Relaxed structures: WMo2C3

In WMo2C3, one C atom in 18 was replaced by N, P or Ge. All runs used one cell of 36 atoms, in which the atoms and the lattice relaxed.

WMo2C3 (P-62m), relaxed in r2SCAN:
{"group": "P-62m", "cell": {"a": 5.043, "c": 2.825}, "sites": [["C", "3g", 0, 0.6688, 0.5], ["Mo", "2c", "1/3", "2/3", 0], ["W", "1a", 0, 0, 0]]}

WMo2C3 (P-62m), relaxed in PBEsol:
{"group": "P-62m", "cell": {"a": 5.012, "c": 2.814}, "sites": [["C", "3f", 0, 0.332, 0], ["Mo", "2d", "1/3", "2/3", 0.5], ["W", "1b", 0, 0, 0.5]]}

WMo2C3 (P-62m), relaxed in HSE06:
{"group": "P-62m", "cell": {"a": 5.008, "c": 2.811}, "sites": [["C", "3f", 0, 0.3322, 0], ["Mo", "2d", "1/3", "2/3", 0.5], ["W", "1b", 0, 0, 0.5]]}

WMo2C3 (P-62m), relaxed in HISS:
{"group": "P-62m", "cell": {"a": 4.99, "c": 2.8}, "sites": [["C", "3g", 0, 0.6679, 0.5], ["Mo", "2c", "1/3", "2/3", 0], ["W", "1a", 0, 0, 0]]}

N substituting for C in WMo2C3 (P-62m), 1 in 18, relaxed in r2SCAN:
36
Lattice="2.5202 -4.3635 -5.646 -5.039 0.0008 -5.646 2.519 4.363 -5.6461" pbc="T T T"
W -0.001 -0.001 -14.11
C -1.684 -2.917 -12.699
C 0.832 -1.448 -12.703
C -1.67 -0.004 -12.703
C 3.375 0.001 -12.704
C 0.834 1.445 -12.709
C -1.687 2.923 -12.704
Mo 2.52 -1.453 -11.292
W -0.001 -0.001 -11.292
Mo -2.519 1.456 -11.292
N -1.69 -2.926 -9.88
C 0.834 -1.446 -9.88
C -1.67 -0.001 -9.88
C 3.373 0.002 -9.881
C 0.835 1.445 -9.882
C -1.685 2.922 -9.881
Mo 0.001 -2.91 -8.467
Mo -2.521 -1.454 -8.467
Mo 2.52 -1.454 -8.469
W 0 0 -8.469
Mo -2.52 1.456 -8.469
Mo 2.519 1.455 -8.47
Mo 0 2.909 -8.47
C 0.839 -1.446 -7.058
C -1.672 0.004 -7.058
C 0.835 1.446 -7.056
Mo 0.002 -2.908 -5.647
Mo -2.52 -1.453 -5.647
Mo 2.52 -1.456 -5.648
W 0 0 -5.646
Mo -2.521 1.454 -5.648
C 0.835 -1.445 -4.235
C -1.669 0.001 -4.235
C 0.835 1.446 -4.234
W 0 0.001 -2.823
W 0.001 0.001 -0.004

N substituting for C in WMo2C3 (P-62m), 1 in 18, relaxed in PBEsol:
36
Lattice="2.505 -4.3374 -5.6238 -5.0088 0.0007 -5.6238 2.504 4.3371 -5.6241" pbc="T T T"
W 0 0 -14.056
C -1.672 -2.896 -12.65
C 0.829 -1.443 -12.653
C -1.664 -0.003 -12.653
C 3.35 0.001 -12.654
C 0.831 1.44 -12.658
C -1.674 2.902 -12.654
Mo 2.505 -1.445 -11.248
W -0.001 -0.001 -11.248
Mo -2.504 1.447 -11.248
N -1.677 -2.905 -9.841
C 0.832 -1.441 -9.841
C -1.664 0 -9.841
C 3.349 0.001 -9.842
C 0.832 1.44 -9.843
C -1.673 2.901 -9.842
Mo 0 -2.892 -8.435
Mo -2.505 -1.446 -8.435
Mo 2.505 -1.446 -8.435
W 0 0 -8.436
Mo -2.505 1.447 -8.435
Mo 2.505 1.446 -8.436
Mo 0 2.892 -8.436
C 0.836 -1.441 -7.03
C -1.666 0.003 -7.03
C 0.832 1.441 -7.029
Mo 0.002 -2.891 -5.625
Mo -2.504 -1.444 -5.625
Mo 2.506 -1.449 -5.624
W 0 0 -5.624
Mo -2.507 1.446 -5.624
C 0.832 -1.439 -4.218
C -1.662 0.001 -4.218
C 0.832 1.441 -4.218
W 0 0.001 -2.812
W 0.001 0.002 -0.003

N substituting for C in WMo2C3 (P-62m), 1 in 18, relaxed in HSE06:
36
Lattice="2.5031 -4.3341 -5.6177 -5.005 0.0007 -5.6177 2.5021 4.3337 -5.6178" pbc="T T T"
W 0 -0.001 -14.04
C -1.671 -2.894 -12.636
C 0.829 -1.442 -12.639
C -1.664 -0.004 -12.639
C 3.347 0.001 -12.64
C 0.831 1.439 -12.645
C -1.673 2.899 -12.64
Mo 2.503 -1.443 -11.235
W 0 -0.001 -11.235
Mo -2.502 1.446 -11.235
N -1.676 -2.903 -9.83
C 0.832 -1.44 -9.831
C -1.663 0 -9.831
C 3.345 0.001 -9.831
C 0.831 1.44 -9.832
C -1.671 2.898 -9.831
Mo 0.001 -2.89 -8.425
Mo -2.503 -1.445 -8.425
Mo 2.503 -1.444 -8.426
W 0 0.001 -8.427
Mo -2.502 1.446 -8.426
Mo 2.502 1.445 -8.427
Mo 0.001 2.889 -8.427
C 0.836 -1.44 -7.022
C -1.665 0.004 -7.022
C 0.831 1.44 -7.021
Mo 0.001 -2.889 -5.619
Mo -2.502 -1.443 -5.619
Mo 2.503 -1.447 -5.619
W 0 0 -5.618
Mo -2.505 1.444 -5.619
C 0.831 -1.439 -4.214
C -1.662 0.001 -4.214
C 0.832 1.44 -4.213
W 0 0 -2.809
W 0.001 0.002 -0.003

N substituting for C in WMo2C3 (P-62m), 1 in 18, relaxed in HISS:
36
Lattice="2.4933 -4.3173 -5.5974 -4.9855 0.0006 -5.5974 2.4925 4.3171 -5.5976" pbc="T T T"
W 0 -0.001 -13.989
C -1.665 -2.883 -12.59
C 0.825 -1.436 -12.594
C -1.657 -0.003 -12.594
C 3.334 0.001 -12.595
C 0.827 1.433 -12.6
C -1.666 2.888 -12.595
Mo 2.493 -1.438 -11.195
W 0 0 -11.195
Mo -2.491 1.44 -11.195
N -1.67 -2.892 -9.795
C 0.828 -1.434 -9.795
C -1.656 0 -9.795
C 3.333 0.002 -9.796
C 0.828 1.434 -9.797
C -1.665 2.887 -9.796
Mo 0.001 -2.879 -8.394
Mo -2.494 -1.438 -8.394
Mo 2.493 -1.438 -8.395
W 0.001 0.001 -8.397
Mo -2.492 1.44 -8.395
Mo 2.492 1.44 -8.397
Mo 0.001 2.878 -8.397
C 0.832 -1.434 -6.997
C -1.658 0.004 -6.997
C 0.828 1.434 -6.996
Mo 0.001 -2.878 -5.598
Mo -2.493 -1.438 -5.598
Mo 2.493 -1.441 -5.599
W 0 -0.001 -5.598
Mo -2.494 1.439 -5.599
C 0.828 -1.433 -4.198
C -1.655 0.001 -4.198
C 0.828 1.434 -4.198
W 0 0 -2.799
W 0.001 0.001 -0.004

P substituting for C in WMo2C3 (P-62m), 1 in 18, relaxed in r2SCAN:
36
Lattice="2.5412 -4.3988 -5.6941 -5.08 0.0014 -5.6941 2.5391 4.3978 -5.6943" pbc="T T T"
W -0.04 -0.069 -14.186
C -1.7 -2.945 -12.816
C 0.857 -1.459 -12.812
C -1.692 0.013 -12.812
C 3.393 -0.019 -12.812
C 0.839 1.453 -12.791
C -1.713 2.929 -12.812
W -0.001 -0.001 -11.378
Mo 2.539 1.465 -11.378
Mo -0.001 2.932 -11.378
P -1.683 -2.915 -9.962
C 0.86 -1.46 -9.965
C -1.694 0.015 -9.965
C 3.394 -0.02 -9.965
C 0.84 1.455 -9.965
C -1.714 2.929 -9.965
Mo 0.082 -2.933 -8.487
Mo 2.541 -1.468 -8.55
Mo -2.581 -1.396 -8.487
W -0.001 -0.002 -8.543
Mo -2.542 1.466 -8.55
Mo 2.54 1.465 -8.544
Mo -0.001 2.933 -8.544
C 0.835 -1.441 -7.119
C -1.665 0.003 -7.119
C 0.84 1.455 -7.134
Mo 2.499 -1.395 -5.745
W 0.002 0.003 -5.693
Mo -2.458 1.466 -5.745
Mo 2.536 1.465 -5.694
Mo 0.001 2.929 -5.694
W 2.498 4.326 -5.742
C 0.837 -1.439 -4.271
C -1.664 0.005 -4.271
C 0.84 1.455 -4.274
W 0 0 -2.857

P substituting for C in WMo2C3 (P-62m), 1 in 18, relaxed in PBEsol:
36
Lattice="2.5258 -4.3713 -5.6733 -5.0486 0.0017 -5.6733 2.5231 4.3701 -5.6735" pbc="T T T"
W -0.04 -0.069 -14.133
C -1.687 -2.923 -12.767
C 0.856 -1.453 -12.765
C -1.686 0.015 -12.765
C 3.367 -0.02 -12.765
C -1.701 2.906 -12.765
C 0.836 1.448 -12.749
W -0.001 -0.002 -11.337
Mo 2.524 1.456 -11.337
Mo -0.001 2.914 -11.337
P -1.67 -2.893 -9.926
C 0.856 -1.454 -9.928
C -1.687 0.014 -9.928
C 3.369 -0.018 -9.929
C 0.837 1.449 -9.929
C -1.7 2.909 -9.929
Mo 0.082 -2.915 -8.455
Mo 2.525 -1.459 -8.518
Mo -2.566 -1.386 -8.455
W -0.001 -0.002 -8.513
Mo -2.526 1.457 -8.518
Mo 2.525 1.456 -8.514
Mo -0.002 2.915 -8.514
C 0.831 -1.434 -7.093
C -1.657 0.003 -7.093
C 0.837 1.45 -7.107
Mo 2.482 -1.386 -5.725
W 0.002 0.004 -5.673
Mo -2.442 1.457 -5.725
Mo 2.52 1.456 -5.673
Mo 0.001 2.91 -5.673
W 2.482 4.299 -5.721
C 0.834 -1.435 -4.255
C -1.659 0.005 -4.255
C 0.837 1.45 -4.258
W 0 0 -2.845

P substituting for C in WMo2C3 (P-62m), 1 in 18, relaxed in HSE06:
36
Lattice="2.5242 -4.3691 -5.666 -5.0459 0.0015 -5.666 2.5219 4.368 -5.6662" pbc="T T T"
W -0.039 -0.068 -14.115
C -1.686 -2.92 -12.751
C 0.854 -1.454 -12.749
C -1.686 0.013 -12.749
C 3.365 -0.019 -12.749
C 0.836 1.447 -12.731
C -1.699 2.905 -12.749
W -0.001 -0.002 -11.322
Mo 2.523 1.455 -11.322
Mo -0.001 2.912 -11.322
P -1.669 -2.891 -9.913
C 0.856 -1.456 -9.916
C -1.689 0.013 -9.916
C 3.368 -0.02 -9.916
C 0.837 1.449 -9.916
C -1.701 2.907 -9.916
Mo 2.523 -1.458 -8.507
W -0.001 -0.003 -8.501
Mo -2.524 1.456 -8.507
Mo 2.524 1.455 -8.503
Mo -0.002 2.913 -8.503
Mo 0.081 -2.914 -8.445
Mo -2.564 -1.387 -8.445
C 0.832 -1.435 -7.084
C -1.658 0.003 -7.084
C 0.837 1.45 -7.098
Mo 2.482 -1.387 -5.718
W 0.002 0.003 -5.665
Mo -2.442 1.456 -5.718
Mo 2.52 1.455 -5.666
Mo 0 2.91 -5.666
W 2.481 4.298 -5.713
C 0.837 1.45 -4.253
C 0.836 -1.433 -4.25
C -1.659 0.007 -4.25
W 0 0 -2.842

P substituting for C in WMo2C3 (P-62m), 1 in 18, relaxed in HISS:
36
Lattice="2.515 -4.3521 -5.6448 -5.0265 0.002 -5.6448 2.5119 4.3507 -5.6451" pbc="T T T"
W -0.039 -0.067 -14.063
C -1.679 -2.908 -12.704
C 0.851 -1.447 -12.701
C -1.679 0.013 -12.701
C 3.353 -0.019 -12.701
C 0.832 1.442 -12.684
C -1.693 2.895 -12.701
W -0.001 -0.002 -11.28
Mo 2.513 1.449 -11.28
Mo -0.002 2.9 -11.28
P -1.662 -2.879 -9.876
C 0.852 -1.451 -9.879
C -1.683 0.012 -9.879
C 3.356 -0.02 -9.879
C 0.833 1.443 -9.879
C -1.695 2.897 -9.879
Mo 2.514 -1.452 -8.476
W -0.001 -0.002 -8.47
Mo 2.514 1.449 -8.471
Mo -2.514 1.451 -8.476
Mo -0.002 2.901 -8.471
Mo 0.08 -2.902 -8.413
Mo -2.553 -1.382 -8.413
C 0.829 -1.429 -7.057
C -1.652 0.003 -7.057
C 0.834 1.444 -7.071
Mo 2.473 -1.382 -5.696
Mo -2.433 1.45 -5.696
W 2.472 4.281 -5.692
W 0.001 0.002 -5.644
Mo 2.51 1.449 -5.645
Mo 0 2.898 -5.645
C 0.834 -1.427 -4.234
C -1.652 0.008 -4.234
C 0.834 1.444 -4.237
W 0 0 -2.832

Ge substituting for C in WMo2C3 (P-62m), 1 in 18, relaxed in r2SCAN:
36
Lattice="2.5485 -4.4112 -5.7111 -5.0944 0.0014 -5.7111 2.5463 4.4103 -5.7114" pbc="T T T"
W -0.055 -0.095 -14.207
C -1.706 -2.955 -12.855
C 0.865 -1.464 -12.851
C -1.701 0.017 -12.851
C 3.4 -0.027 -12.85
C -1.723 2.931 -12.85
C 0.84 1.456 -12.824
W 0.001 0.001 -11.407
Mo 2.544 1.468 -11.406
Mo 0 2.937 -11.406
Ge -1.683 -2.914 -9.992
C 0.863 -1.464 -9.996
C -1.7 0.016 -9.996
C 3.403 -0.023 -9.996
C 0.842 1.459 -9.994
C -1.722 2.936 -9.996
Mo 2.547 -1.473 -8.58
W -0.001 -0.002 -8.569
Mo -2.549 1.469 -8.58
Mo 2.548 1.469 -8.571
Mo -0.002 2.941 -8.571
Mo 0.113 -2.941 -8.486
Mo -2.604 -1.373 -8.486
C 0.842 1.459 -7.162
C 0.834 -1.438 -7.141
C -1.663 0.003 -7.141
Mo 2.49 -1.371 -5.785
Mo -2.432 1.471 -5.785
W 2.489 4.311 -5.777
W 0.003 0.005 -5.71
Mo 2.542 1.468 -5.711
Mo 0 2.936 -5.711
C 0.84 -1.44 -4.284
C -1.667 0.008 -4.284
C 0.842 1.459 -4.289
W 0.001 0.001 -2.87

Ge substituting for C in WMo2C3 (P-62m), 1 in 18, relaxed in PBEsol:
36
Lattice="2.5328 -4.3832 -5.691 -5.0624 0.0018 -5.691 2.53 4.382 -5.6913" pbc="T T T"
W -0.054 -0.094 -14.156
C -1.693 -2.932 -12.807
C 0.865 -1.458 -12.806
C -1.695 0.02 -12.806
C 3.374 -0.028 -12.804
C 0.837 1.45 -12.783
C -1.712 2.908 -12.804
W 0 0 -11.367
Mo 2.529 1.459 -11.366
Mo -0.001 2.92 -11.366
Ge -1.67 -2.892 -9.957
C 0.858 -1.459 -9.96
C -1.693 0.014 -9.96
C 3.379 -0.021 -9.961
C 0.839 1.453 -9.959
C -1.708 2.916 -9.961
Mo 0.113 -2.923 -8.454
Mo 2.531 -1.463 -8.549
Mo -2.588 -1.364 -8.454
W -0.001 -0.002 -8.54
Mo -2.533 1.46 -8.549
Mo 2.532 1.459 -8.542
Mo -0.002 2.922 -8.542
C 0.83 -1.431 -7.116
C -1.654 0.003 -7.116
C 0.839 1.453 -7.135
Mo 2.473 -1.362 -5.767
Mo -2.416 1.461 -5.767
W 2.473 4.284 -5.758
W 0.003 0.005 -5.69
Mo 2.525 1.459 -5.691
Mo 0 2.916 -5.691
C 0.838 -1.436 -4.269
C -1.663 0.007 -4.269
C 0.839 1.453 -4.273
W 0 0 -2.858

Ge substituting for C in WMo2C3 (P-62m), 1 in 18, relaxed in HSE06:
36
Lattice="2.5316 -4.3807 -5.6855 -5.0596 0.0021 -5.6855 2.5282 4.3789 -5.6857" pbc="T T T"
W -0.054 -0.093 -14.144
C -1.691 -2.929 -12.797
C 0.863 -1.459 -12.794
C -1.695 0.018 -12.794
C 3.373 -0.028 -12.792
C 0.837 1.45 -12.769
C -1.711 2.907 -12.792
W 0 -0.001 -11.356
Mo 2.528 1.457 -11.355
Mo -0.002 2.918 -11.355
C 0.859 -1.461 -9.951
C -1.695 0.013 -9.951
C 3.378 -0.023 -9.951
C -1.709 2.914 -9.951
Ge -1.668 -2.888 -9.947
C 0.839 1.452 -9.949
Mo 2.53 -1.463 -8.542
W -0.002 -0.003 -8.531
Mo -2.532 1.459 -8.542
Mo 2.531 1.458 -8.533
Mo -0.003 2.921 -8.533
Mo 0.111 -2.922 -8.447
Mo -2.586 -1.365 -8.447
C 0.831 -1.432 -7.109
C -1.656 0.004 -7.109
C 0.839 1.452 -7.129
Mo 2.473 -1.363 -5.761
Mo -2.417 1.46 -5.761
W 2.473 4.283 -5.751
W 0.002 0.004 -5.684
Mo 2.525 1.457 -5.686
Mo 0 2.915 -5.686
C 0.84 -1.434 -4.265
C -1.662 0.01 -4.265
C 0.839 1.453 -4.27
W 0 0.001 -2.856

Ge substituting for C in WMo2C3 (P-62m), 1 in 18, relaxed in HISS:
36
Lattice="2.522 -4.3627 -5.6654 -5.0392 0.0027 -5.6654 2.5176 4.3605 -5.6657" pbc="T T T"
W -0.052 -0.091 -14.095
C -1.684 -2.916 -12.754
C 0.859 -1.452 -12.749
C -1.687 0.018 -12.749
C 3.36 -0.028 -12.746
C 0.834 1.444 -12.722
C -1.704 2.896 -12.746
W -0.001 -0.001 -11.316
Mo 2.518 1.451 -11.315
Mo -0.002 2.906 -11.315
Ge -1.66 -2.875 -9.912
C 0.854 -1.456 -9.916
C -1.688 0.012 -9.916
C 3.365 -0.023 -9.916
C 0.835 1.446 -9.913
C -1.702 2.903 -9.916
Mo 2.52 -1.457 -8.512
W -0.002 -0.004 -8.501
Mo -2.522 1.454 -8.512
Mo 2.521 1.452 -8.503
Mo -0.003 2.909 -8.503
Mo 0.108 -2.909 -8.417
Mo -2.574 -1.361 -8.417
C 0.828 -1.426 -7.083
C -1.649 0.004 -7.083
C 0.835 1.446 -7.102
Mo 2.465 -1.36 -5.74
W 0.002 0.004 -5.664
Mo -2.41 1.454 -5.74
Mo 2.515 1.451 -5.666
Mo -0.001 2.903 -5.666
W 2.463 4.266 -5.73
C 0.835 1.447 -4.255
C 0.838 -1.428 -4.25
C -1.656 0.012 -4.25
W 0 0.001 -2.846
